Relaxed structures: Pt6ZnSb

In Pt6ZnSb, one Pt atom in 24 (next to 8 Pt, 2 Sb and 2 Zn) was replaced by Pd or Ag. All runs used one cell of 32 atoms, in which the atoms and the lattice relaxed.

Pt6ZnSb (P4/mmm), relaxed in vdW-DF2 (VASP):
{"group": "P4/mmm", "cell": {"a": 4.142, "c": 8.343}, "sites": [["Pt", "1a", 0, 0, 0], ["Pt", "1b", 0, 0, 0.5], ["Pt", "4i", 0, 0.5, 0.2367], ["Sb", "1d", 0.5, 0.5, 0.5], ["Zn", "1c", 0.5, 0.5, 0]]}

Pt6ZnSb (P4/mmm), relaxed in HSE06 (our DFT code):
{"group": "P4/mmm", "cell": {"a": 3.954, "c": 7.937}, "sites": [["Pt", "1a", 0, 0, 0], ["Pt", "1b", 0, 0, 0.5], ["Pt", "4i", 0, 0.5, 0.2417], ["Sb", "1d", 0.5, 0.5, 0.5], ["Zn", "1c", 0.5, 0.5, 0]]}

Pd substituting for Pt (next to 8 Pt, 2 Sb and 2 Zn) in Pt6ZnSb (P4/mmm), 1 in 24, relaxed in r2SCAN (our DFT code):
32
Lattice="0 7.9289 0 -7.9263 0 0 3.9632 3.9644 7.9555" pbc="T T T"
Zn -5.965 1.982 0.013
Zn -1.962 1.982 0.013
Pt -3.963 3.974 0.005
Pt 0 3.976 0
Pt -3.963 7.92 0.005
Pt 0 7.918 0
Pt -3.963 1.982 1.903
Pd 0 1.982 1.935
Pt -5.948 3.965 1.909
Pt -1.979 3.965 1.909
Pt -3.963 5.947 1.908
Pt 0 5.947 1.9
Pt -5.948 7.928 1.909
Pt -1.979 7.928 1.909
Sb -5.951 1.982 3.955
Sb -1.975 1.982 3.955
Pt -3.963 3.976 3.976
Pt 0 3.982 3.986
Sb -1.98 5.947 3.98
Sb 1.98 5.947 3.98
Pt -3.963 7.918 3.976
Pt 0 7.912 3.986
Pt -1.981 3.965 6.046
Pt 1.981 3.965 6.046
Pt -1.981 7.928 6.046
Pt 1.981 7.928 6.046
Pt -3.963 9.911 6
Pt 0 9.911 6.04
Pt -3.963 5.947 6.065
Pt 0 5.947 6.084
Zn -1.987 9.911 7.946
Zn 1.987 9.911 7.946

Pd substituting for Pt (next to 8 Pt, 2 Sb and 2 Zn) in Pt6ZnSb (P4/mmm), 1 in 24, relaxed in PBEsol (our DFT code):
32
Lattice="0 7.8881 0 -7.8937 0 0 3.9468 3.944 7.9073" pbc="T T T"
Zn -5.941 1.972 0.013
Zn -1.953 1.972 0.013
Pt 0 3.949 0
Pt -3.947 3.954 0.004
Pt -3.947 7.878 0.004
Pt 0 7.883 0
Pt -3.947 1.972 1.885
Pd 0 1.972 1.926
Pt -5.923 3.946 1.898
Pt -1.971 3.946 1.898
Pt -3.947 5.916 1.902
Pt 0 5.916 1.886
Pt -5.923 7.886 1.898
Pt -1.971 7.886 1.898
Sb -1.962 1.972 3.931
Sb 1.962 1.972 3.931
Pt -3.947 3.942 3.952
Pt 0 3.965 3.96
Sb -1.975 5.916 3.957
Sb 1.975 5.916 3.957
Pt -3.947 7.89 3.952
Pt 0 7.867 3.96
Pt -1.973 3.944 6.009
Pt 1.973 3.944 6.009
Pt -3.947 5.916 6.018
Pt 0 5.916 6.046
Pt -1.973 7.888 6.009
Pt 1.973 7.888 6.009
Pt -3.947 9.86 5.979
Pt 0 9.86 6
Zn -1.977 9.86 7.9
Zn 1.977 9.86 7.9

Pd substituting for Pt (next to 8 Pt, 2 Sb and 2 Zn) in Pt6ZnSb (P4/mmm), 1 in 24, relaxed in vdW-DF2 (VASP):
32
Lattice="0 8.2919 0 -8.3052 0 0 4.1526 4.146 8.3232" pbc="T T T"
Pt 0 0.114 0
Zn -6.305 2.073 0.018
Zn -2 2.073 0.018
Pt 0 4.032 0
Pt -4.153 4.3 0.003
Pt -4.153 8.138 0.003
Pt -4.153 2.073 1.775
Pt 0 6.219 1.797
Pt -6.229 4.147 1.986
Pt -2.076 4.147 1.986
Pt -6.229 8.291 1.986
Pt -2.076 8.291 1.986
Pd 0 2.073 2.147
Pt -4.153 6.219 2.162
Sb -2.019 2.073 4.13
Sb 2.019 2.073 4.13
Pt -4.153 3.913 4.164
Pt 0 4.386 4.153
Sb -6.169 6.219 4.18
Sb -2.136 6.219 4.18
Pt 0 8.052 4.153
Pt -4.153 8.525 4.164
Pt -4.153 6.219 6.208
Pt 0 10.365 6.155
Pt -2.07 4.149 6.337
Pt 2.07 4.149 6.337
Pt -2.07 8.289 6.337
Pt 2.07 8.289 6.337
Pt -4.153 10.365 6.495
Pt 0 6.219 6.57
Zn -2.036 10.365 8.315
Zn 2.036 10.365 8.315

Pd substituting for Pt (next to 8 Pt, 2 Sb and 2 Zn) in Pt6ZnSb (P4/mmm), 1 in 24, relaxed in HSE06 (our DFT code):
32
Lattice="0 7.9171 0 -7.9017 0 0 3.9509 3.9585 7.9268" pbc="T T T"
Pt -3.951 0.004 0.004
Zn -5.945 1.979 0.016
Zn -1.957 1.979 0.016
Pt -3.951 3.955 0.004
Pt 0 3.986 0.002
Pt 0 7.89 0.002
Pt -3.951 1.979 1.93
Pd 0 1.979 1.935
Pt -5.93 3.963 1.917
Pt -1.972 3.963 1.917
Pt -3.951 5.938 1.874
Pt 0 5.938 1.933
Pt -5.93 7.913 1.917
Pt -1.972 7.913 1.917
Sb -5.925 1.979 3.934
Sb -1.976 1.979 3.934
Pt 0 3.947 3.979
Pt -3.951 4.016 3.954
Sb -1.96 5.938 3.971
Sb 1.96 5.938 3.971
Pt -3.951 7.86 3.954
Pt 0 7.928 3.979
Pt -3.951 9.896 5.922
Pt -1.979 3.955 6.011
Pt 1.979 3.955 6.011
Pt 0 5.938 6.036
Pt -1.979 7.921 6.011
Pt 1.979 7.921 6.011
Pt 0 9.896 6.029
Pt -3.951 5.938 6.055
Zn -1.994 9.896 7.915
Zn 1.994 9.896 7.915

Ag substituting for Pt (next to 8 Pt, 2 Sb and 2 Zn) in Pt6ZnSb (P4/mmm), 1 in 24, relaxed in r2SCAN (our DFT code):
32
Lattice="0 7.9479 0 -7.9699 0 0 3.9849 3.974 7.9422" pbc="T T T"
Pt -3.985 0.06 0.01
Pt -3.985 3.914 0.01
Zn -6.001 5.961 0.002
Zn -1.969 5.961 0.002
Ag 0 1.987 1.727
Pt -3.985 5.961 1.792
Pt -5.979 3.973 1.919
Pt -1.991 3.973 1.919
Pt -5.979 7.949 1.919
Pt -1.991 7.949 1.919
Pt -3.985 1.987 2.01
Pt 0 5.961 2.037
Sb -5.932 1.987 3.971
Sb -2.038 1.987 3.971
Pt 0 3.814 3.986
Pt -3.985 4.159 3.968
Sb -1.945 5.961 3.976
Sb 1.945 5.961 3.976
Pt -3.985 7.763 3.968
Pt 0 8.108 3.986
Pt -3.985 9.935 5.839
Pt -1.995 3.975 6.024
Pt 1.995 3.975 6.024
Pt 0 5.961 5.966
Pt -1.995 7.947 6.024
Pt 1.995 7.947 6.024
Pt -3.985 5.961 6.222
Pt 0 9.935 6.156
Zn -1.913 5.961 7.926
Zn 1.913 5.961 7.926
Pt -3.985 8.09 7.938
Pt -3.985 11.779 7.938

Ag substituting for Pt (next to 8 Pt, 2 Sb and 2 Zn) in Pt6ZnSb (P4/mmm), 1 in 24, relaxed in PBEsol (our DFT code):
32
Lattice="0 7.9019 0 -7.9299 0 0 3.965 3.9509 7.8999" pbc="T T T"
Pt -3.965 0.054 0.01
Pt -3.965 3.897 0.01
Zn -5.969 5.926 0.001
Zn -1.961 5.926 0.001
Ag 0 1.975 1.753
Pt -3.965 5.926 1.802
Pt -5.949 3.952 1.905
Pt -1.981 3.952 1.905
Pt -5.949 7.901 1.905
Pt -1.981 7.901 1.905
Pt -3.965 1.975 1.985
Pt 0 5.926 2.001
Pt -3.965 4.101 3.946
Pt -3.965 7.752 3.946
Pt 0 3.819 3.962
Sb -1.942 5.926 3.953
Sb 1.942 5.926 3.953
Pt 0 8.034 3.962
Sb -5.906 9.877 3.955
Sb -2.024 9.877 3.955
Pt -3.965 9.877 5.84
Pt 0 5.926 5.946
Pt -1.983 3.952 5.996
Pt 1.983 3.952 5.996
Pt -1.983 7.901 5.996
Pt 1.983 7.901 5.996
Pt -3.965 5.926 6.146
Pt 0 9.877 6.105
Zn -1.924 5.926 7.888
Zn 1.924 5.926 7.888
Pt -3.965 8.018 7.894
Pt -3.965 11.737 7.894

Ag substituting for Pt (next to 8 Pt, 2 Sb and 2 Zn) in Pt6ZnSb (P4/mmm), 1 in 24, relaxed in vdW-DF2 (VASP):
32
Lattice="0 8.3325 0 -8.3315 0 0 4.1657 4.1662 8.3094" pbc="T T T"
Pt -4.166 0.106 0.006
Pt -4.166 4.06 0.006
Pt 0 4.393 0.002
Pt 0 8.106 0.002
Ag 0 2.083 1.711
Pt -4.166 6.249 1.787
Pt -6.251 4.169 1.99
Pt -2.081 4.169 1.99
Pt -6.251 8.33 1.99
Pt -2.081 8.33 1.99
Pt -4.166 2.083 2.132
Pt 0 6.249 2.191
Sb -6.19 2.083 4.133
Sb -2.142 2.083 4.133
Pt 0 3.922 4.18
Pt -4.166 4.446 4.155
Sb -2.019 6.249 4.17
Sb 2.019 6.249 4.17
Pt -4.166 8.053 4.155
Pt 0 8.577 4.18
Pt -4.166 10.416 6.048
Pt 0 6.249 6.204
Pt -2.093 4.165 6.319
Pt 2.093 4.165 6.319
Pt -2.093 8.334 6.319
Pt 2.093 8.334 6.319
Pt 0 10.416 6.517
Pt -4.166 6.249 6.647
Zn -1.952 6.249 8.285
Zn 1.952 6.249 8.285
Zn -2.117 10.416 8.308
Zn 2.117 10.416 8.308

Ag substituting for Pt (next to 8 Pt, 2 Sb and 2 Zn) in Pt6ZnSb (P4/mmm), 1 in 24, relaxed in HSE06 (our DFT code):
32
Lattice="0 7.9296 0 -7.9545 0 0 3.9772 3.9648 7.9141" pbc="T T T"
Pt -3.977 0.037 0.014
Pt -3.977 3.928 0.014
Zn -5.994 5.947 0.002
Zn -1.961 5.947 0.002
Ag 0 1.982 1.756
Pt -3.977 5.947 1.808
Pt -5.97 3.962 1.927
Pt -1.984 3.962 1.927
Pt -5.97 7.932 1.927
Pt -1.984 7.932 1.927
Pt -3.977 1.982 2.004
Pt 0 5.947 2.031
Pt -3.977 4.139 3.945
Pt -3.977 7.755 3.945
Pt 0 3.819 3.976
Sb -1.941 5.947 3.963
Sb 1.941 5.947 3.963
Pt 0 8.075 3.976
Sb -5.919 9.912 3.959
Sb -2.035 9.912 3.959
Pt -3.977 9.912 5.812
Pt -1.993 3.964 5.989
Pt 1.993 3.964 5.989
Pt 0 5.947 5.957
Pt -1.993 7.93 5.989
Pt 1.993 7.93 5.989
Pt 0 9.912 6.108
Pt -3.977 5.947 6.155
Zn -1.92 5.947 7.897
Zn 1.92 5.947 7.897
Pt -3.977 8.048 7.909
Pt -3.977 11.776 7.909
